Relaxed structures: Zr3TaSi2

In Zr3TaSi2, one Ta atom in 6 was replaced by Nb or W. All runs used one cell of 36 atoms, in which the atoms and the lattice relaxed.

Zr3TaSi2 (Fmm2), relaxed in r2SCAN+SOC:
{"group": "Fmm2", "cell": {"a": 5.241, "b": 9.052, "c": 9.284}, "sites": [["Si", "8b", 0.25, 0.25, 0.4043], ["Ta", "4a", 0, 0, 0.3161], ["Zr", "4a", 0, 0, 0.9998], ["Zr", "8c", 0, 0.1584, 0.6568]]}

Zr3TaSi2 (Fmm2), relaxed in HSE06:
{"group": "Fmm2", "cell": {"a": 5.226, "b": 9.044, "c": 9.269}, "sites": [["Si", "8b", 0.25, 0.25, 0.4047], ["Ta", "4a", 0, 0, 0.315], ["Zr", "4a", 0, 0, 0.9995], ["Zr", "8c", 0, 0.1588, 0.6571]]}

Zr3TaSi2 (Fmm2), relaxed in HISS:
{"group": "Fmm2", "cell": {"a": 5.213, "b": 9.037, "c": 9.261}, "sites": [["Si", "8b", 0.25, 0.25, 0.4048], ["Ta", "4a", 0, 0, 0.3149], ["Zr", "4a", 0, 0, 0.9992], ["Zr", "8c", 0, 0.1589, 0.6572]]}

Nb substituting for Ta in Zr3TaSi2 (Fmm2), 1 in 6, relaxed in r2SCAN:
{"group": "Amm2", "cell": {"a": 9.058, "b": 15.733, "c": 9.287}, "sites": [["Nb", "2b", 0.5, 0, 0.5172], ["Si", "8f", 0.2498, 0.0835, 0.4291], ["Si", "8f", 0.2498, 0.25, 0.429], ["Si", "8f", 0.2501, 0.0833, 0.9289], ["Ta", "2a", 0, 0, 0.0173], ["Ta", "4d", 0, 0.1667, 0.5177], ["Ta", "4e", 0.5, 0.1668, 0.0174], ["Zr", "2a", 0, 0, 0.3335], ["Zr", "2b", 0.5, 0, 0.8325], ["Zr", "4c", 0.1583, 0, 0.6765], ["Zr", "4c", 0.3413, 0, 0.1763], ["Zr", "4d", 0, 0.1667, 0.8335], ["Zr", "4e", 0.5, 0.1668, 0.3335], ["Zr", "8f", 0.1585, 0.1666, 0.1765], ["Zr", "8f", 0.3412, 0.1672, 0.6768]]}

Nb substituting for Ta in Zr3TaSi2 (Fmm2), 1 in 6, relaxed in PBEsol:
{"group": "Amm2", "cell": {"a": 8.978, "b": 15.651, "c": 9.197}, "sites": [["Nb", "2b", 0.5, 0, 0.5169], ["Si", "8f", 0.2498, 0.25, 0.4292], ["Si", "8f", 0.25, 0.0834, 0.4293], ["Si", "8f", 0.2501, "1/12", 0.929], ["Ta", "2a", 0, 0, 0.0171], ["Ta", "4d", 0, 0.1667, 0.5174], ["Ta", "4e", 0.5, 0.1668, 0.0171], ["Zr", "2a", 0, 0, 0.3331], ["Zr", "2b", 0.5, 0, 0.8318], ["Zr", "4c", 0.1581, 0, 0.6768], ["Zr", "4c", 0.3417, 0, 0.1765], ["Zr", "4d", 0, 0.1667, 0.8331], ["Zr", "4e", 0.5, 0.1668, 0.333], ["Zr", "8f", 0.1582, 0.1666, 0.1768], ["Zr", "8f", 0.3415, 0.1672, 0.677]]}

Nb substituting for Ta in Zr3TaSi2 (Fmm2), 1 in 6, relaxed in HSE06:
{"group": "Amm2", "cell": {"a": 9.045, "b": 15.688, "c": 9.268}, "sites": [["Nb", "2b", 0.5, 0, 0.5177], ["Si", "8f", 0.2498, 0.25, 0.4287], ["Si", "8f", 0.2501, 0.0833, 0.4288], ["Si", "8f", 0.2501, 0.0833, 0.9286], ["Ta", "2a", 0, 0, 0.0182], ["Ta", "4d", 0, "1/6", 0.5185], ["Ta", "4e", 0.5, 0.1668, 0.0183], ["Zr", "2a", 0, 0, 0.3339], ["Zr", "2b", 0.5, 0, 0.8326], ["Zr", "4c", 0.1587, 0, 0.6763], ["Zr", "4c", 0.3411, 0, 0.1761], ["Zr", "4d", 0, 0.1667, 0.8339], ["Zr", "4e", 0.5, 0.1667, 0.3339], ["Zr", "8f", 0.1588, 0.1666, 0.1763], ["Zr", "8f", 0.3409, 0.1672, 0.6765]]}

W substituting for Ta in Zr3TaSi2 (Fmm2), 1 in 6, relaxed in r2SCAN:
{"group": "Amm2", "cell": {"a": 9.02, "b": 15.722, "c": 9.27}, "sites": [["Si", "8f", 0.25, 0.2499, 0.4293], ["Si", "8f", 0.2506, 0.0833, 0.929], ["Si", "8f", 0.2527, 0.0821, 0.4294], ["Ta", "2a", 0, 0, 0.0168], ["Ta", "4d", 0, 0.1658, 0.5184], ["Ta", "4e", 0.5, 0.1672, 0.0173], ["W", "2b", 0.5, 0, 0.5141], ["Zr", "2a", 0, 0, 0.335], ["Zr", "2b", 0.5, 0, 0.8285], ["Zr", "4c", 0.1596, 0, 0.6765], ["Zr", "4c", 0.342, 0, 0.1763], ["Zr", "4d", 0, 0.1668, 0.8338], ["Zr", "4e", 0.5, 0.1663, 0.3342], ["Zr", "8f", 0.1588, 0.1663, 0.1769], ["Zr", "8f", 0.3421, 0.1671, 0.6766]]}

W substituting for Ta in Zr3TaSi2 (Fmm2), 1 in 6, relaxed in PBEsol:
{"group": "Amm2", "cell": {"a": 8.942, "b": 15.638, "c": 9.185}, "sites": [["Si", "8f", 0.2499, 0.2499, 0.4294], ["Si", "8f", 0.2506, 0.0833, 0.9291], ["Si", "8f", 0.2526, 0.0822, 0.4295], ["Ta", "2a", 0, 0, 0.0168], ["Ta", "4d", 0, 0.1658, 0.5182], ["Ta", "4e", 0.5, 0.1671, 0.0172], ["W", "2b", 0.5, 0, 0.514], ["Zr", "2a", 0, 0, 0.3345], ["Zr", "2b", 0.5, 0, 0.828], ["Zr", "4c", 0.1595, 0, 0.6767], ["Zr", "4c", 0.3422, 0, 0.1765], ["Zr", "4d", 0, 0.1667, 0.8332], ["Zr", "4e", 0.5, 0.1664, 0.3336], ["Zr", "8f", 0.1586, 0.1663, 0.1771], ["Zr", "8f", 0.3423, 0.167, 0.6768]]}

W substituting for Ta in Zr3TaSi2 (Fmm2), 1 in 6, relaxed in r2SCAN+SOC:
{"group": "Amm2", "cell": {"a": 9.018, "b": 15.724, "c": 9.266}, "sites": [["Si", "8f", 0.25, 0.25, 0.4293], ["Si", "8f", 0.2506, 0.0833, 0.929], ["Si", "8f", 0.2526, 0.0822, 0.4295], ["Ta", "2a", 0, 0, 0.0166], ["Ta", "4d", 0, 0.1658, 0.5182], ["Ta", "4e", 0.5, 0.1672, 0.0171], ["W", "2b", 0.5, 0, 0.5138], ["Zr", "2a", 0, 0, 0.3349], ["Zr", "2b", 0.5, 0, 0.8286], ["Zr", "4c", 0.1595, 0, 0.6766], ["Zr", "4c", 0.3421, 0, 0.1763], ["Zr", "4d", 0, 0.1668, 0.8338], ["Zr", "4e", 0.5, 0.1663, 0.3342], ["Zr", "8f", 0.1587, 0.1664, 0.177], ["Zr", "8f", 0.3422, 0.1671, 0.6767]]}

W substituting for Ta in Zr3TaSi2 (Fmm2), 1 in 6, relaxed in HSE06:
{"group": "Amm2", "cell": {"a": 9.009, "b": 15.685, "c": 9.246}, "sites": [["Si", "8f", 0.25, 0.2499, 0.429], ["Si", "8f", 0.2506, 0.0832, 0.9286], ["Si", "8f", 0.2528, 0.0821, 0.429], ["Ta", "2a", 0, 0, 0.0174], ["Ta", "4d", 0, 0.1657, 0.5192], ["Ta", "4e", 0.5, 0.1675, 0.018], ["W", "2b", 0.5, 0, 0.5146], ["Zr", "2a", 0, 0, 0.3354], ["Zr", "2b", 0.5, 0, 0.8285], ["Zr", "4c", 0.16, 0, 0.6763], ["Zr", "4c", 0.3417, 0, 0.1761], ["Zr", "4d", 0, 0.1668, 0.8342], ["Zr", "4e", 0.5, 0.1663, 0.3347], ["Zr", "8f", 0.1591, 0.1663, 0.1767], ["Zr", "8f", 0.3417, 0.1673, 0.6764]]}

W substituting for Ta in Zr3TaSi2 (Fmm2), 1 in 6, relaxed in HISS:
{"group": "Amm2", "cell": {"a": 9.004, "b": 15.645, "c": 9.237}, "sites": [["Si", "8f", 0.25, 0.2499, 0.4289], ["Si", "8f", 0.2506, 0.0832, 0.9284], ["Si", "8f", 0.2528, 0.0821, 0.4288], ["Ta", "2a", 0, 0, 0.0177], ["Ta", "4d", 0, 0.1658, 0.5195], ["Ta", "4e", 0.5, 0.1675, 0.0183], ["W", "2b", 0.5, 0, 0.5147], ["Zr", "2a", 0, 0, 0.3357], ["Zr", "2b", 0.5, 0, 0.8289], ["Zr", "4c", 0.1602, 0, 0.6761], ["Zr", "4c", 0.3415, 0, 0.1761], ["Zr", "4d", 0, 0.1668, 0.8346], ["Zr", "4e", 0.5, 0.1662, 0.3351], ["Zr", "8f", 0.1593, 0.1663, 0.1765], ["Zr", "8f", 0.3415, 0.1674, 0.6763]]}
